Relaxed structures: GaAl2N3

In GaAl2N3, a fraction x of the Ga atoms was replaced by In. Every composition used one cell of 12 atoms with 2 of these sites, and the atoms and the lattice relaxed.

InAl2N3 (Cm), relaxed in PBEsol (VASP):
{"group": "Cm", "cell": {"a": 16.93, "b": 3.233, "c": 5.278, "beta": 90.26}, "sites": [["Al", "2a", 0.1141, 0, 0.4984], ["Al", "2a", 0.2222, 0, 0.0058], ["Al", "2a", 0.2748, 0.5, 0.5013], ["Al", "2a", 0.4445, 0, 0.4927], ["In", "2a", 0.0597, 0.5, 0.9963], ["In", "2a", 0.3834, 0.5, 0.9933], ["N", "2a", 0.0562, 0.5, 0.5882], ["N", "2a", 0.1227, 0, 0.1454], ["N", "2a", 0.2228, 0, 0.6344], ["N", "2a", 0.2667, 0.5, 0.1365], ["N", "2a", 0.3873, 0.5, 0.5855], ["N", "2a", 0.4456, 0, 0.142]]}
